Trigonal NbTaVC2 from first principles

NbTaVC2 was modelled from TiTaVC2 (R3m; itself made from Ta2VC2 by substitution) by replacing Ti by Nb.

How was it computed?
We optimised the atoms and lattice with plane-wave PBEsol, keeping the symmetry. For comparison we relaxed it with the machine-learned potential PET-OMAD-S.

Computing times, on virtual CPUs of a shared Intel Xeon (Granite Rapids) server
Method | k-points | One run
PBEsol | 15×15×15 | 2.8 min on 1 CPU
r2SCAN | 15×15×15 | 2.4 min on 1 CPU
PET-OMAD-S | n/a | under 1 s on 1 CPU
One run is the wall time to compute the 5-atom cell from scratch, at fixed geometry with those k-points, plus any analysis of its bands, orbitals and charges, which differs between methods.

The formation energy's elemental references include diamond-cubic C. The plasma energy is the unscreened one, from the bands' slopes on the Fermi surface, which was sampled on a fine grid of its own, and not on the k-mesh. It is not the plasmon's energy, which is shifted by transitions between bands. Among metals that have been measured, Drude fits to optical data mostly come within 10% of such values for simple and noble metals. They are up to about 40% lower for transition metals and their compounds, and lower still for strongly correlated ones. The mean over directions is a root mean square. Spin-orbit coupling can matter with Ta: in tests on metals with 5d elements, it lowered the plasma energy by 5% typically and 17% at most. The resistivity is only the part that phonons cause in a perfect, ordered crystal, by the Boltzmann equation with harmonic phonons and no thermal expansion. In tests, half of 39 compounds measured 1.2 to 2 times PBEsol's, in part from their defects. A third measured more, carbides often several times as much, and a few somewhat less. Spin-orbit coupling is left out, and can matter with Ta: in tests with Ta, W, Re, Ir and Pt, leaving it out put the resistivity 4 to 36% low. The mean over directions is the inverse of the mean conductivity, and is near a polycrystal's value.

Where are the atoms?
The crystal is trigonal (R3m). Its primitive cell in extended XYZ format, in Å:
5
Lattice="-1.5349 2.6585 0 1.5349 2.6585 0 -1.5349 -0.8862 -7.1787" pbc="T T T"
C 0 3.545 -1.176
C -1.535 0.886 -6.003
Nb -1.535 2.659 -4.821
V 0 1.772 -7.176
Ta 0 1.772 -2.359

What does the calculation predict?
Property | PBEsol | PET-OMAD-S
Formation energy (eV/atom) | −0.574 | −0.570
Volume per atom (Å³) | 11.72 | 11.71
Resistivity from phonons at 300 K (mean over directions), in μΩ cm | 16.1 | n/a
Drude plasma energy (mean over directions), in eV | 4.83 | n/a

It has no band gap in PBEsol, and the states at the Fermi level are mainly V d, Nb d and Ta d.

What is known of its stability?
At 0 K, PBEsol finds no imaginary vibration in a supercell of 135 atoms.